Relaxed structures: ScCu2InO4

The amount of Zn in ScCu2InO4 was varied, by putting it in place of one Cu atom in cells of 32 and 16 atoms. In each cell the atoms and the lattice relaxed.

ScCu2InO4 (P-3m1), relaxed in PBE (GPAW):
{"group": "P-3m1", "cell": {"a": 3.289, "c": 11.618}, "sites": [["Cu", "2d", "1/3", "2/3", 0.245], ["In", "1b", 0, 0, 0.5], ["O", "2d", "1/3", "2/3", 0.0858], ["O", "2d", "1/3", "2/3", 0.4058], ["Sc", "1a", 0, 0, 0]]}

Zn substituting for Cu in ScCu2InO4 (P-3m1), 12.5% Zn, spin-polarized, relaxed in PBE (GPAW):
32
Lattice="6.5977 0.0046 -0.015 -3.2948 5.7068 0 -0.0263 -0.0152 11.6606" pbc="T T T"
Sc 4.946 2.855 -0.016
Sc 3.291 5.704 0.047
O 0.008 1.909 0.982
O 3.292 1.901 0.967
O -1.637 4.759 0.982
O 1.642 4.752 0.977
Cu 0.017 1.942 2.84
Cu 3.294 1.902 2.832
Cu 1.618 4.738 2.835
Cu -1.605 4.75 2.84
O 0.014 1.923 4.706
O 3.306 1.909 4.704
O -1.622 4.757 4.706
O 1.646 4.755 4.699
In 0.009 0.005 5.753
In 3.312 0.011 5.821
In -1.641 2.857 5.821
In 1.665 2.863 5.821
O 4.987 0.952 6.925
O 0.009 3.809 6.941
O 3.318 3.842 6.925
O 1.653 0.954 6.955
Zn 1.137 0.657 8.775
Cu 5.102 0.887 8.796
Cu -0.042 3.78 8.797
Cu 3.319 3.975 8.796
O 1.62 0.935 10.613
O -0.03 3.787 10.646
O 4.925 0.933 10.652
O 3.271 3.798 10.652
Sc 1.623 2.841 11.65
Sc -0.023 5.692 11.65

Zn substituting for Cu in ScCu2InO4 (P-3m1), 25% Zn, relaxed in PBE (GPAW):
16
Lattice="3.2861 0 0 -1.643 2.8458 0 0 0 23.59" pbc="T T T"
O 0 1.897 0.958
Cu 0 1.897 2.81
O 0 1.897 4.68
In 0 0 5.773
O 1.643 0.949 6.907
Zn 1.643 0.949 8.895
O 1.643 0.949 10.887
Sc 0 0 11.929
O 0 1.897 12.909
Cu 0 1.897 14.765
O 0 1.897 16.629
In 0 0 17.737
O 1.643 0.949 18.83
Cu 1.643 0.949 20.702
O 1.643 0.949 22.552
Sc 0 0 23.552
